Relaxed structures: Cs5AgCl4

A uniaxial stress strained Cs5AgCl4 along [001]. Positive strain is tensile. Indices refer to the conventional cell of the ordered crystal (I4/mmm). The atoms and the rest of the lattice relaxed, so that the only stress is the imposed one.

Cs5AgCl4 (I4/mmm), relaxed in HSE06 (our DFT code):
{"group": "I4/mmm", "cell": {"a": 5.072, "c": 35.878}, "sites": [["Ag", "2b", 0, 0, 0.5], ["Cl", "4e", 0, 0, 0.1027], ["Cl", "4e", 0, 0, 0.2982], ["Cs", "2a", 0, 0, 0], ["Cs", "4e", 0, 0, 0.2008], ["Cs", "4e", 0, 0, 0.3949]]}

Cs5AgCl4 (I4/mmm), relaxed in r2SCAN+SOC (our DFT code):
{"group": "I4/mmm", "cell": {"a": 5.022, "c": 35.55}, "sites": [["Ag", "2b", 0, 0, 0.5], ["Cl", "4e", 0, 0, 0.1015], ["Cl", "4e", 0, 0, 0.2984], ["Cs", "2a", 0, 0, 0], ["Cs", "4e", 0, 0, 0.2004], ["Cs", "4e", 0, 0, 0.396]]}

Cs5AgCl4 (I4/mmm), -1.6% uniaxial strain along [001], relaxed in HSE06 (our DFT code):
{"group": "I4/mmm", "cell": {"a": 5.083, "c": 35.315}, "sites": [["Ag", "2b", 0, 0, 0.5], ["Cl", "4e", 0, 0, 0.1021], ["Cl", "4e", 0, 0, 0.2982], ["Cs", "2a", 0, 0, 0], ["Cs", "4e", 0, 0, 0.2006], ["Cs", "4e", 0, 0, 0.3953]]}

Cs5AgCl4 (I4/mmm), -1.6% uniaxial strain along [001], relaxed in PBEsol (our DFT code):
{"group": "I4/mmm", "cell": {"a": 4.946, "c": 34.392}, "sites": [["Ag", "2b", 0, 0, 0.5], ["Cl", "4e", 0, 0, 0.1011], ["Cl", "4e", 0, 0, 0.2986], ["Cs", "2a", 0, 0, 0], ["Cs", "4e", 0, 0, 0.2002], ["Cs", "4e", 0, 0, 0.3966]]}

Cs5AgCl4 (I4/mmm), -1.6% uniaxial strain along [001], relaxed in r2SCAN (our DFT code):
{"group": "I4/mmm", "cell": {"a": 5.032, "c": 34.987}, "sites": [["Ag", "2b", 0, 0, 0.5], ["Cl", "4e", 0, 0, 0.1011], ["Cl", "4e", 0, 0, 0.2985], ["Cs", "2a", 0, 0, 0], ["Cs", "4e", 0, 0, 0.2002], ["Cs", "4e", 0, 0, 0.3963]]}

Cs5AgCl4 (I4/mmm), -1.6% uniaxial strain along [001], relaxed in PBEsol+D3(BJ) (VASP):
{"group": "I4/mmm", "cell": {"a": 4.845, "c": 33.717}, "sites": [["Ag", "2b", 0, 0, 0.5], ["Cl", "4e", 0, 0, 0.1005], ["Cl", "4e", 0, 0, 0.2987], ["Cs", "2a", 0, 0, 0], ["Cs", "4e", 0, 0, 0.1999], ["Cs", "4e", 0, 0, 0.3972]]}

Cs5AgCl4 (I4/mmm), -1.6% uniaxial strain along [001], relaxed in r2SCAN+SOC (our DFT code):
{"group": "I4/mmm", "cell": {"a": 5.031, "c": 34.981}, "sites": [["Ag", "2b", 0, 0, 0.5], ["Cl", "4e", 0, 0, 0.1011], ["Cl", "4e", 0, 0, 0.2985], ["Cs", "2a", 0, 0, 0], ["Cs", "4e", 0, 0, 0.2002], ["Cs", "4e", 0, 0, 0.3963]]}

Cs5AgCl4 (I4/mmm), -0.8% uniaxial strain along [001], relaxed in HSE06 (our DFT code):
{"group": "I4/mmm", "cell": {"a": 5.077, "c": 35.602}, "sites": [["Ag", "2b", 0, 0, 0.5], ["Cl", "4e", 0, 0, 0.1024], ["Cl", "4e", 0, 0, 0.2982], ["Cs", "2a", 0, 0, 0], ["Cs", "4e", 0, 0, 0.2007], ["Cs", "4e", 0, 0, 0.3951]]}

Cs5AgCl4 (I4/mmm), -0.8% uniaxial strain along [001], relaxed in PBEsol (our DFT code):
{"group": "I4/mmm", "cell": {"a": 4.941, "c": 34.672}, "sites": [["Ag", "2b", 0, 0, 0.5], ["Cl", "4e", 0, 0, 0.1013], ["Cl", "4e", 0, 0, 0.2986], ["Cs", "2a", 0, 0, 0], ["Cs", "4e", 0, 0, 0.2003], ["Cs", "4e", 0, 0, 0.3964]]}

Cs5AgCl4 (I4/mmm), -0.8% uniaxial strain along [001], relaxed in r2SCAN (our DFT code):
{"group": "I4/mmm", "cell": {"a": 5.028, "c": 35.271}, "sites": [["Ag", "2b", 0, 0, 0.5], ["Cl", "4e", 0, 0, 0.1013], ["Cl", "4e", 0, 0, 0.2984], ["Cs", "2a", 0, 0, 0], ["Cs", "4e", 0, 0, 0.2003], ["Cs", "4e", 0, 0, 0.3961]]}

Cs5AgCl4 (I4/mmm), -0.8% uniaxial strain along [001], relaxed in PBEsol+D3(BJ) (VASP):
{"group": "I4/mmm", "cell": {"a": 4.842, "c": 33.991}, "sites": [["Ag", "2b", 0, 0, 0.5], ["Cl", "4e", 0, 0, 0.1005], ["Cl", "4e", 0, 0, 0.2987], ["Cs", "2a", 0, 0, 0], ["Cs", "4e", 0, 0, 0.1999], ["Cs", "4e", 0, 0, 0.3971]]}

Cs5AgCl4 (I4/mmm), -0.8% uniaxial strain along [001], relaxed in r2SCAN+SOC (our DFT code):
{"group": "I4/mmm", "cell": {"a": 5.026, "c": 35.265}, "sites": [["Ag", "2b", 0, 0, 0.5], ["Cl", "4e", 0, 0, 0.1013], ["Cl", "4e", 0, 0, 0.2984], ["Cs", "2a", 0, 0, 0], ["Cs", "4e", 0, 0, 0.2003], ["Cs", "4e", 0, 0, 0.3961]]}

Cs5AgCl4 (I4/mmm), +0.8% uniaxial strain along [001], relaxed in HSE06 (our DFT code):
{"group": "I4/mmm", "cell": {"a": 5.065, "c": 36.176}, "sites": [["Ag", "2b", 0, 0, 0.5], ["Cl", "4e", 0, 0, 0.103], ["Cl", "4e", 0, 0, 0.2981], ["Cs", "2a", 0, 0, 0], ["Cs", "4e", 0, 0, 0.2009], ["Cs", "4e", 0, 0, 0.3946]]}

Cs5AgCl4 (I4/mmm), +0.8% uniaxial strain along [001], relaxed in PBEsol (our DFT code):
{"group": "I4/mmm", "cell": {"a": 4.932, "c": 35.231}, "sites": [["Ag", "2b", 0, 0, 0.5], ["Cl", "4e", 0, 0, 0.1017], ["Cl", "4e", 0, 0, 0.2986], ["Cs", "2a", 0, 0, 0], ["Cs", "4e", 0, 0, 0.2005], ["Cs", "4e", 0, 0, 0.3961]]}

Cs5AgCl4 (I4/mmm), +0.8% uniaxial strain along [001], relaxed in r2SCAN (our DFT code):
{"group": "I4/mmm", "cell": {"a": 5.018, "c": 35.84}, "sites": [["Ag", "2b", 0, 0, 0.5], ["Cl", "4e", 0, 0, 0.1017], ["Cl", "4e", 0, 0, 0.2984], ["Cs", "2a", 0, 0, 0], ["Cs", "4e", 0, 0, 0.2005], ["Cs", "4e", 0, 0, 0.3958]]}

Cs5AgCl4 (I4/mmm), +0.8% uniaxial strain along [001], relaxed in PBEsol+D3(BJ) (VASP):
{"group": "I4/mmm", "cell": {"a": 4.835, "c": 34.54}, "sites": [["Ag", "2b", 0, 0, 0.5], ["Cl", "4e", 0, 0, 0.1008], ["Cl", "4e", 0, 0, 0.2986], ["Cs", "2a", 0, 0, 0], ["Cs", "4e", 0, 0, 0.2], ["Cs", "4e", 0, 0, 0.3968]]}

Cs5AgCl4 (I4/mmm), +0.8% uniaxial strain along [001], relaxed in r2SCAN+SOC (our DFT code):
{"group": "I4/mmm", "cell": {"a": 5.017, "c": 35.834}, "sites": [["Ag", "2b", 0, 0, 0.5], ["Cl", "4e", 0, 0, 0.1017], ["Cl", "4e", 0, 0, 0.2984], ["Cs", "2a", 0, 0, 0], ["Cs", "4e", 0, 0, 0.2004], ["Cs", "4e", 0, 0, 0.3958]]}

Cs5AgCl4 (I4/mmm), +1.6% uniaxial strain along [001], relaxed in HSE06 (our DFT code):
{"group": "I4/mmm", "cell": {"a": 5.06, "c": 36.463}, "sites": [["Ag", "2b", 0, 0, 0.5], ["Cl", "4e", 0, 0, 0.1034], ["Cl", "4e", 0, 0, 0.2981], ["Cs", "2a", 0, 0, 0], ["Cs", "4e", 0, 0, 0.2011], ["Cs", "4e", 0, 0, 0.3944]]}

Cs5AgCl4 (I4/mmm), +1.6% uniaxial strain along [001], relaxed in PBEsol (our DFT code):
{"group": "I4/mmm", "cell": {"a": 4.927, "c": 35.511}, "sites": [["Ag", "2b", 0, 0, 0.5], ["Cl", "4e", 0, 0, 0.1019], ["Cl", "4e", 0, 0, 0.2985], ["Cs", "2a", 0, 0, 0], ["Cs", "4e", 0, 0, 0.2006], ["Cs", "4e", 0, 0, 0.3959]]}

Cs5AgCl4 (I4/mmm), +1.6% uniaxial strain along [001], relaxed in r2SCAN (our DFT code):
{"group": "I4/mmm", "cell": {"a": 5.014, "c": 36.125}, "sites": [["Ag", "2b", 0, 0, 0.5], ["Cl", "4e", 0, 0, 0.1019], ["Cl", "4e", 0, 0, 0.2983], ["Cs", "2a", 0, 0, 0], ["Cs", "4e", 0, 0, 0.2006], ["Cs", "4e", 0, 0, 0.3956]]}

Cs5AgCl4 (I4/mmm), +1.6% uniaxial strain along [001], relaxed in PBEsol+D3(BJ) (VASP):
{"group": "I4/mmm", "cell": {"a": 4.832, "c": 34.814}, "sites": [["Ag", "2b", 0, 0, 0.5], ["Cl", "4e", 0, 0, 0.1009], ["Cl", "4e", 0, 0, 0.2986], ["Cs", "2a", 0, 0, 0], ["Cs", "4e", 0, 0, 0.2001], ["Cs", "4e", 0, 0, 0.3967]]}

Cs5AgCl4 (I4/mmm), +1.6% uniaxial strain along [001], relaxed in r2SCAN+SOC (our DFT code):
{"group": "I4/mmm", "cell": {"a": 5.013, "c": 36.118}, "sites": [["Ag", "2b", 0, 0, 0.5], ["Cl", "4e", 0, 0, 0.1019], ["Cl", "4e", 0, 0, 0.2983], ["Cs", "2a", 0, 0, 0], ["Cs", "4e", 0, 0, 0.2006], ["Cs", "4e", 0, 0, 0.3956]]}

Cs5AgCl4 (I4/mmm), +1.6% uniaxial strain along [001], other dimensions held, relaxed in HSE06 (our DFT code):
{"group": "I4/mmm", "cell": {"a": 5.072, "c": 36.463}, "sites": [["Ag", "2b", 0, 0, 0.5], ["Cl", "4e", 0, 0, 0.1034], ["Cl", "4e", 0, 0, 0.2981], ["Cs", "2a", 0, 0, 0], ["Cs", "4e", 0, 0, 0.2011], ["Cs", "4e", 0, 0, 0.3943]]}

Cs5AgCl4 (I4/mmm), +1.6% uniaxial strain along [001], other dimensions held, relaxed in PBEsol (our DFT code):
{"group": "I4/mmm", "cell": {"a": 4.936, "c": 35.511}, "sites": [["Ag", "2b", 0, 0, 0.5], ["Cl", "4e", 0, 0, 0.1019], ["Cl", "4e", 0, 0, 0.2985], ["Cs", "2a", 0, 0, 0], ["Cs", "4e", 0, 0, 0.2006], ["Cs", "4e", 0, 0, 0.3959]]}

Cs5AgCl4 (I4/mmm), +1.6% uniaxial strain along [001], other dimensions held, relaxed in r2SCAN (our DFT code):
{"group": "I4/mmm", "cell": {"a": 5.023, "c": 36.125}, "sites": [["Ag", "2b", 0, 0, 0.5], ["Cl", "4e", 0, 0, 0.102], ["Cl", "4e", 0, 0, 0.2983], ["Cs", "2a", 0, 0, 0], ["Cs", "4e", 0, 0, 0.2006], ["Cs", "4e", 0, 0, 0.3956]]}

Cs5AgCl4 (I4/mmm), +1.6% uniaxial strain along [001], other dimensions held, relaxed in PBEsol+D3(BJ) (VASP):
{"group": "I4/mmm", "cell": {"a": 4.838, "c": 34.814}, "sites": [["Ag", "2b", 0, 0, 0.5], ["Cl", "4e", 0, 0, 0.1009], ["Cl", "4e", 0, 0, 0.2986], ["Cs", "2a", 0, 0, 0], ["Cs", "4e", 0, 0, 0.2001], ["Cs", "4e", 0, 0, 0.3967]]}

Cs5AgCl4 (I4/mmm), +1.6% uniaxial strain along [001], other dimensions held, relaxed in r2SCAN+SOC (our DFT code):
{"group": "I4/mmm", "cell": {"a": 5.022, "c": 36.118}, "sites": [["Ag", "2b", 0, 0, 0.5], ["Cl", "4e", 0, 0, 0.102], ["Cl", "4e", 0, 0, 0.2983], ["Cs", "2a", 0, 0, 0], ["Cs", "4e", 0, 0, 0.2006], ["Cs", "4e", 0, 0, 0.3956]]}
